Relaxed structures: GaAs

The outermost plane of As on both faces of a (110) film of GaAs was replaced by N, P or Sb. The film has 10 atoms in its cell. They relaxed, at the in-plane lattice that an earlier step gave it.

A (110) film of GaAs, about 10 Å thick, with P for the outermost As, relaxed in PBE (VASP):
10
Lattice="5.7679 0 0 0 4.0785 0 0 0 21.6258" pbc="T T F"
P 4.352 0 6.674
Ga 3.241 2.039 7.256
Ga 5.622 0 8.704
As 1.304 2.039 8.774
As 4.24 0 10.813
Ga 2.771 2.039 10.813
Ga 5.622 0 12.922
As 1.304 2.039 12.852
Ga 3.241 2.039 14.37
P 4.352 0 14.952
